Computed properties of Hf6PdSn (P3)

This crystal was built from Ti6PdSn (Pm-3) by rearranging the Pd and Sn atoms into a pattern of space group P3, then replacing Ti by Hf.

Method
Our DFT code relaxed the cell in r2SCAN, with our DFT code's soft PAW datasets, plane waves to 500 eV, Gaussian smearing of 0.1 eV. A copy was also relaxed with the hybrid HSE06 (our DFT code), PBEsol (our DFT code) and the machine-learned potential PET-OMAD-S.

Computing times, on virtual CPUs of a shared AMD EPYC server
Method | k-points | One run
r2SCAN (our DFT code) | 5×5×4 | 2.9 min on 4 CPUs
r2SCAN (VASP) | 5×5×4 | not given
PBEsol (our DFT code) | 5×5×4 | 3.5 min on 2 CPUs
HSEsol (our DFT code) | 5×5×4 | 3.5 min on 16 CPUs
HSE06 (our DFT code) | 5×5×4 | 3.8 min on 16 CPUs
PET-OMAD-S | n/a | under 1 s on 1 CPU
PBEsol+DMFT (w2dynamics) | 6×6×4 | not given
One run is the wall time to compute the 24-atom cell from scratch, at fixed geometry with those k-points, plus any analysis of its bands, orbitals and charges, which differs between methods. DMFT's k-points and times are for primitive cells, which can have fewer atoms, and one run covers its bands and all the iterations of its loop.

HSE06 tends to make a metal's bands too wide and its moments too large, so a GGA is often nearer to measurement. The density of states is a broadened average over interpolated bands, and can be 20% or more from the value at the Fermi level itself.

Structure
The crystal is trigonal, P3 (No. 143), with a = 7.767 Å, c = 9.481 Å. Its sites are Hf 3d (0.4212, 0.0911, 0.084), 3d (0.0712, 0.4138, 0.414), 3d (0.2555, 0.0078, 0.762), 3d (0.3317, 0.4042, 0.919), 3d (0.2494, 0.2476, 0.252), 3d (0.4276, 0.3330, 0.587); Pd 1a (0, 0, 0.004), 1c (2/3, 1/3, 0.333), 1c (2/3, 1/3, 0.836); Sn 1b (1/3, 2/3, 0.668), 1b (1/3, 2/3, 0.165), 1a (0, 0, 0.508).

Properties
Property | Method and value
Formation energy (eV/atom) | r2SCAN gives −0.275, HSE06 gives −0.267, PBEsol gives −0.310, PET-OMAD-S gives −0.275
Volume per atom (Å³) | r2SCAN gives 20.64, HSE06 gives 20.96, PBEsol gives 20.06, PET-OMAD-S gives 20.22
Bulk modulus (GPa) | PET-OMAD-S gives 114
Density of states within 0.4 eV of E_F (states/eV per atom) | r2SCAN gives 0.84, HSE06 gives 0.64, PBEsol gives 0.88

It has no band gap in r2SCAN, and the states at the Fermi level are mainly Hf d. It has none in HSEsol or HSE06 either. Dynamical mean-field theory (PBEsol+DMFT in w2dynamics; U = 5.1 eV and J = 0.7 eV on Pd d) describes the paramagnet at 600 K. Such results depend on U and J. The paramagnet is a Fermi liquid. It has a mass enhancement of 1.0 and no large unscreened d moment.

Stability
At 0 K, PET-OMAD-S finds no imaginary vibration at the zone centre.